Relaxed structures: ZrGe5N8

One point defect at a time was put into ZrGe5N8: Zr-on-Ge antisite (4-fold site); N interstitial. The perfect cell has 28 atoms. Its lattice was held, and the atoms relaxed.

A neutral Zr-on-Ge antisite (4-fold site) in ZrGe5N8 (R-3m), 28-atom cell, relaxed in LDA (Quantum ESPRESSO):
28
Lattice="2.958 -5.1233 0 2.958 5.1233 0 -2.958 -1.7078 9.6306" pbc="T T T"
N 2.958 1.708 0.887
N 2.958 -3.383 1.115
N 1.507 -0.87 1.115
N 4.409 -0.87 1.115
Ge 0 0 1.741
Zr 2.958 -1.708 2.385
Zr 2.958 1.708 3.007
N 1.581 -2.503 3.796
N 2.958 -0.118 3.796
N 0 0 3.757
N 1.377 2.621 3.796
Ge 2.958 -3.393 4.857
Ge 1.499 -0.865 4.857
Ge 4.417 -0.865 4.857
N 1.508 -4.286 5.941
N 0 -1.675 5.941
N 1.45 0.837 5.941
N 2.958 -1.708 5.961
Ge 0 -3.416 6.552
Zr 0 0 7.215
Ge 2.958 -1.708 7.872
N -1.46 -0.843 8.497
N 1.46 -0.843 8.497
N 0 1.686 8.497
N 0 -3.416 8.552
Ge 1.484 -4.273 9.576
Ge 0 -1.701 9.576
Ge 1.473 0.851 9.576

A neutral N interstitial in ZrGe5N8 (R-3m), 28-atom cell, spin-polarized, relaxed in LDA (Quantum ESPRESSO):
29
Lattice="2.958 -5.1233 0 2.958 5.1233 0 -2.958 -1.7078 9.6306" pbc="T T T"
Ge 1.519 2.575 0.005
Ge 4.396 2.575 0.005
Ge 2.958 0.064 0.268
N 2.958 -3.35 1.067
N 2.958 1.756 1.118
N 1.488 -0.865 1.162
N 4.427 -0.865 1.162
Ge 0 0.049 1.733
Zr 2.958 -1.807 2.42
Ge 2.958 1.715 3.034
N 0 0.04 3.605
N 2.958 -0.034 3.627
N 1.521 -2.602 3.66
N 1.437 2.522 3.66
Ge 1.46 -0.838 4.663
Ge 4.455 -0.838 4.663
Ge 0 1.659 4.853
N 0 -1.685 5.548
N 1.575 -4.417 5.835
N 2.958 -1.748 5.846
N 1.383 0.707 5.835
Ge 0 -3.505 6.022
Zr 0 -0.444 7.216
N 0 -2.703 7.636
Ge 2.958 -1.775 7.867
N 0 1.56 8.455
N -1.507 -0.795 8.582
N 1.507 -0.795 8.582
N 0 -3.233 8.808
